Trigonal TaTiMoS6 from first principles

This crystal was modelled from WTiMoS6 (P3m1; itself made from MoS2 by substitution) by replacing W by Ta.

We optimised the atoms and lattice with plane-wave r2SCAN+D3(BJ) in our DFT code, keeping the symmetry. We then ran the hybrid HSE06+D3(BJ) (VASP) on the result. For comparison we relaxed it with rVV10 (our DFT code).

Computing times, on virtual CPUs of a shared AMD EPYC server
Method | k-points | One run
r2SCAN+D3(BJ) (our DFT code) | 11×11×2 | 60 s on 1 CPU
rVV10 (our DFT code) | 11×11×2 | 48 s on 1 CPU
MS-B86bl (VASP) | 11×11×2 | not given
r2SCAN+rVV10 (our DFT code) | 11×11×2 | 34 s on 1 CPU
HSE06+D3(BJ) (VASP) | 10×10×2 | not given
HSE06+D3(BJ) (our DFT code) | 10×10×2 | 48 s on 4 CPUs
PBEsol+DMFT (w2dynamics) | 14×14×2 | not given
One run is the wall time to compute the 9-atom cell from scratch, at fixed geometry with those k-points, plus any analysis of its bands, orbitals and charges, which differs between methods. HSE06+D3(BJ) (VASP) takes its exact exchange from every second k-point along each axis. DMFT's k-points and times are for primitive cells, which can have fewer atoms, and one run covers its bands and all the iterations of its loop.

The formation energy's elemental references include the S8 molecule. HSE06+D3(BJ) tends to make a metal's bands too wide and its moments too large, so a GGA is often nearer to measurement. The density of states is a broadened average over interpolated bands, and can be 20% or more from the value at the Fermi level itself.

The crystal is trigonal (P3m1). Its primitive cell in extended XYZ format, in Å:
9
Lattice="3.2723 0 0 -1.6361 2.8339 0 0 0 18.1424" pbc="T T T"
S 0 0 10.529
S 0 0 13.66
S 1.636 0.945 16.666
S 1.636 0.945 1.537
S 0 1.889 4.508
S 0 1.889 7.546
Ti 0 0 0.032
Mo 1.636 0.945 6.028
Ta 0 1.889 12.098

Formation energy (eV/atom): r2SCAN+D3(BJ) gives −1.244, rVV10 gives −1.127
Volume per atom (Å³): r2SCAN+D3(BJ) gives 18.69, rVV10 gives 19.29
Bulk modulus (GPa): rVV10 gives 53
Density of states at E_F (states/eV per atom): r2SCAN+D3(BJ) gives 0.40, HSE06+D3(BJ) gives 0.20, rVV10 gives 0.46
Shear modulus (GPa): rVV10 gives 28
Highest phonon at Γ (cm⁻¹): r2SCAN+D3(BJ) gives 449, rVV10 gives 417

It has no band gap in r2SCAN+D3(BJ), and the states at the Fermi level are mainly Ta d and Ti d. It has none in HSE06+D3(BJ) either. Dynamical mean-field theory (PBEsol+DMFT in w2dynamics; U = 3.2 eV and J = 0.53 eV on Mo d; U = 3.7 eV and J = 0.57 eV on Ti d; a static U of 3 eV on S p) describes the paramagnet at 600 K. Such results depend on U and J, and some true Mott insulators stay metals. The paramagnet is a Fermi liquid. It has a mass enhancement of 1.0 and no large unscreened d moment.

At 0 K, r2SCAN+D3(BJ) finds no imaginary vibration at the zone centre.